Crystal record: RbAu3O2 (P-3m1)

RbAu3O2 was built from CsAg3O2 (P-3m1; itself made from CsCu3O2 by substitution) by replacing Cs by Rb, then replacing Ag by Au.

Method
PBE: plane-wave DFT (VASP), gave the structure
G0W0@PBE: many-body GW (ABINIT), at the PBE geometry
r2SCAN+D3(BJ): meta-GGA DFT (VASP), at the PBE geometry
PBE0: hybrid DFT (VASP), at the PBE geometry

Computing times, on virtual CPUs of a shared server
Method | k-points | One run
PBE (VASP) | 5×5×5 | not given
r2SCAN+D3(BJ) (VASP) | 5×5×5 | not given
PBE0 (VASP) | 3×3×3 | not given
G0W0@PBE (ABINIT) | 2×2×2 | 26 min on 8 CPUs
One run is the wall time to compute the 6-atom cell from scratch, at fixed geometry with those k-points, plus any analysis of its bands, orbitals and charges, which differs between methods.

The G0W0@PBE k-mesh misses a band edge, which was reached by a step of 0.33 eV along the PBE bands. The PBE0 k-mesh misses a band edge, which was reached by a step of 0.12 eV along the PBE bands. In PBE, the conduction edge lies off the points of symmetry and was only roughly located, which at times puts the electron mass 10% or more off.

Structure
The crystal is trigonal, P-3m1 (No. 164), with a = 6.147 Å, c = 4.938 Å. Its sites are O 2d (1/3, 2/3, 0.204); Au 3e (0, 1/2, 0); Rb 1b (0, 0, 1/2).

Stability
At 0 K, PBE finds almost no stiffness against one strain.

Properties
Property | Method and value
Band gap (eV) | PBE gives 1.82, G0W0@PBE gives 2.90, r2SCAN+D3(BJ) gives 2.10, PBE0 gives 3.61
Formation energy (eV/atom) | PBE gives −0.417
Volume per atom (Å³) | PBE gives 26.94
Harmonic-mean electron mass (m_e) | PBE gives 1.290, r2SCAN+D3(BJ) gives 1.214
Harmonic-mean hole mass (m_e) | PBE gives 0.64, r2SCAN+D3(BJ) gives 0.66
Highest TO phonon at Γ (cm⁻¹) | PBE gives 526

In PBE the gap is indirect; the valence edge is mainly Au d and Au s. The machine-learned potential MACE-MPA-0+D3(BJ) has no result, as it relaxes the parent to another structure.